Relaxed structures: Cs2BaSn2S4

One point defect at a time was put into Cs2BaSn2S4: S vacancy (6-fold site); Cs vacancy. The perfect cell has 27 atoms. Its lattice was held, and the atoms relaxed.

Cs2BaSn2S4 (C2/m), relaxed in r2SCAN:
{"group": "C2/m", "cell": {"a": 18.482, "b": 4.196, "c": 8.908, "beta": 117.99}, "sites": [["Ba", "2a", 0, 0, 0], ["Cs", "4i", 0.1186, 0, 0.5412], ["S", "4i", 0.0529, 0.5, 0.8027], ["S", "4i", 0.1873, 0, 0.2315], ["Sn", "4i", 0.1942, 0.5, 0.0485]]}

Cs2BaSn2S4 (C2/m), relaxed in PBEsol:
{"group": "C2/m", "cell": {"a": 18.141, "b": 4.148, "c": 8.753, "beta": 117.92}, "sites": [["Ba", "2a", 0, 0, 0], ["Cs", "4i", 0.1184, 0, 0.5418], ["S", "4i", 0.051, 0.5, 0.798], ["S", "4i", 0.1884, 0, 0.2346], ["Sn", "4i", 0.1947, 0.5, 0.0475]]}

A neutral S vacancy (6-fold site) in Cs2BaSn2S4 (C2/m), 27-atom cell, relaxed in r2SCAN:
26
Lattice="-4.0946 0 7.911 -9.2407 -6.2933 0.1 9.2407 -6.2933 -0.1" pbc="T T T"
Sn 3.51 -6.287 0.107
Sn -5.904 -8.629 0.504
Sn -6.115 -4.349 0.799
S -1.803 -10.484 1.512
S -1.718 -6.328 1.636
S -1.859 -2.212 1.556
S 2.642 -8.205 1.71
S 2.521 -4.366 1.698
Cs 5.18 -6.292 3.404
Cs -3.893 -8.544 3.738
Cs -3.94 -4.211 3.699
Cs -0.037 -4.073 4.181
Cs 0.265 -8.151 4.297
Cs -9.338 -6.192 4.463
S 2.703 -5.606 5.75
S -6.608 -8.204 6.145
S -2.323 -6.314 6.216
S -6.703 -4.331 6.153
S -2.31 -2.162 6.347
S -2.2 -10.509 6.396
Sn 1.762 -4.006 7.382
Ba 4.937 -6.312 7.644
Sn -7.524 -6.283 7.702
Sn -7.839 -2.638 7.8
Ba -4.034 -8.399 7.906
Ba -4.133 -4.264 7.878

A neutral S vacancy (6-fold site) in Cs2BaSn2S4 (C2/m), 27-atom cell, relaxed in PBEsol:
26
Lattice="-4.0167 0 7.7771 -9.0702 -6.2216 0.0955 9.0702 -6.2216 -0.0955" pbc="T T T"
Ba 0.067 -8.293 -0.001
Sn 3.471 -6.212 0.121
Sn -5.789 -8.488 0.497
Sn -6.008 -4.359 0.769
S -1.732 -10.366 1.522
S -1.691 -6.245 1.627
S -1.811 -2.173 1.559
S 2.611 -8.155 1.711
S 2.475 -4.292 1.712
Cs 5.083 -6.204 3.361
Cs -3.87 -4.139 3.621
Cs -3.801 -8.433 3.663
Cs -0.044 -4.025 4.131
Cs 0.256 -8.066 4.23
Cs -9.164 -6.124 4.37
S 2.606 -5.632 5.66
S -6.476 -8.134 6.007
S -6.568 -4.256 6.006
S -2.275 -6.231 6.093
S -2.18 -10.392 6.247
S -2.274 -2.121 6.206
Sn 1.725 -3.975 7.277
Sn -7.397 -6.201 7.548
Ba 4.838 -6.246 7.515
Ba -4.048 -4.204 7.747
Sn -7.705 -2.595 7.676

A neutral Cs vacancy in Cs2BaSn2S4 (C2/m), 27-atom cell, relaxed in r2SCAN:
26
Lattice="-4.0946 0 7.911 -9.2407 -6.2933 0.1 9.2407 -6.2933 -0.1" pbc="T T T"
Ba -0.06 -8.349 0.034
Ba -0.06 -4.237 0.034
Sn 3.395 -6.293 0.337
Sn -5.848 -8.462 0.36
Ba -9.19 -6.293 0.426
Sn -5.848 -4.124 0.36
S -2.001 -6.293 1.402
S -1.866 -10.441 1.591
S -1.866 -2.145 1.591
S 2.547 -8.319 1.775
S -6.461 -6.293 1.832
S 2.547 -4.267 1.775
Cs -4.084 -8.388 3.623
Cs -4.084 -4.199 3.623
Cs 5.486 -6.293 3.71
Cs -0.059 -8.733 4.253
Cs -0.059 -3.854 4.253
S -6.607 -8.573 6.089
S 2.797 -6.293 6.086
S -6.607 -4.014 6.089
S -2.274 -6.293 6.34
S -2.458 -10.482 6.455
S -2.458 -2.104 6.455
Sn -7.59 -6.293 7.298
Sn 1.802 -8.308 7.437
Sn 1.802 -4.279 7.437

A neutral Cs vacancy in Cs2BaSn2S4 (C2/m), 27-atom cell, relaxed in PBEsol:
26
Lattice="-4.0167 0 7.7771 -9.0702 -6.2216 0.0955 9.0702 -6.2216 -0.0955" pbc="T T T"
Ba -0.062 -8.25 0.034
Ba -0.062 -4.194 0.034
Sn -5.727 -8.374 0.344
Sn 3.342 -6.222 0.337
Sn -5.727 -4.07 0.344
Ba -9.015 -6.222 0.415
S -1.955 -6.222 1.422
S -1.815 -10.318 1.596
S -1.815 -2.125 1.596
S 2.5 -8.237 1.776
S -6.326 -6.222 1.812
S 2.5 -4.206 1.776
Cs -4.004 -8.289 3.554
Cs 5.41 -6.222 3.648
Cs -4.004 -4.154 3.554
Cs -0.071 -8.62 4.19
Cs -0.071 -3.824 4.19
S -6.491 -8.462 5.96
S 2.755 -6.222 5.954
S -6.491 -3.981 5.96
S -2.242 -6.222 6.204
S -2.432 -10.361 6.311
S -2.432 -2.082 6.311
Sn -7.466 -6.222 7.183
Sn 1.762 -8.215 7.314
Sn 1.762 -4.228 7.314
